Computed properties of Ti2TaAl3 (Pmmm)

The starting structure is that of TiAl (P4/mmm), with 1/3 of the Ti replaced by Ta in one ordered arrangement.

Quantum ESPRESSO relaxed the cell in PBEsol, with GBRV 1.5 ultrasoft PBEsol pseudopotentials, cutoffs of 50 Ry for the orbitals and 400 Ry for the density, and Gaussian smearing of 0.1 eV. A copy was also relaxed with the machine-learned potential MACE-MPA-0.

Computing times, on virtual CPUs of a shared server
Method | k-points | One run
PBEsol (Quantum ESPRESSO) | 13×9×4 | 1.7 min on 8 CPUs
MACE-MPA-0 | n/a | under 1 s on 1 CPU
One run is the wall time to compute the 6-atom cell from scratch, at fixed geometry with those k-points, plus any analysis of its bands, orbitals and charges, which differs between methods.

The density of states is a broadened average over interpolated bands, and can be 20% or more from the value at the Fermi level itself.

The crystal is orthorhombic, Pmmm (No. 47), with a = 2.808 Å, b = 4.054 Å, c = 8.392 Å. Its sites are Al 2q (0, 0, 0.332), 1a (0, 0, 0); Ti 2t (1/2, 1/2, 0.168); Ta 1h (1/2, 1/2, 1/2).

Property | PBEsol | MACE-MPA-0
Formation energy (eV/atom) | −0.361 | −0.360
Volume per atom (Å³) | 15.92 | 16.28
Bulk modulus (GPa) | n/a | 146
Density of states at E_F (states/eV per atom) | 0.64 | n/a
Shear modulus (GPa) | n/a | 69
Highest phonon at Γ (cm⁻¹) | n/a | 292

It has no band gap in PBEsol, and the states at the Fermi level are mainly Ti d. The force field EAM disagrees on the volume per atom, giving 17.63 Å³.

At 0 K, PBEsol in the program VASP finds no imaginary vibration at the zone centre.